Relaxed structures: In2Ga2SSe3

In In2Ga2SSe3, one Ga atom in 8 (next to 1 Ga and 3 Se) was replaced by Ge or Hg. All runs used one cell of 32 atoms, in which the atoms and the lattice relaxed.

Ge substituting for Ga (next to 1 Ga and 3 Se) in In2Ga2SSe3 (P3m1), 1 in 8, spin-polarized, relaxed in PBE+D3(BJ) (VASP):
{"group": "P3m1", "cell": {"a": 7.748, "c": 16.27}, "sites": [["Ga", "1a", 0, 0, 0.6662], ["Ga", "3d", 0.5007, 0.0014, 0.6689], ["Ga", "3d", 0.5012, 0.0024, 0.8196], ["Ge", "1a", 0, 0, 0.8249], ["In", "1c", "2/3", "1/3", 0.1669], ["In", "1c", "2/3", "1/3", 0.3383], ["In", "3d", 0.1668, 0.3335, 0.3377], ["In", "3d", 0.1669, 0.3338, 0.1664], ["S", "1c", "2/3", "1/3", 0.6106], ["S", "3d", 0.1677, 0.3353, 0.6111], ["Se", "1a", 0, 0, 0.0819], ["Se", "1a", 0, 0, 0.422], ["Se", "1c", "2/3", "1/3", 0.8908], ["Se", "3d", 0.0006, 0.5003, 0.4224], ["Se", "3d", 0.1715, 0.343, 0.8917], ["Se", "3d", 0.5002, 0.0004, 0.0816]]}
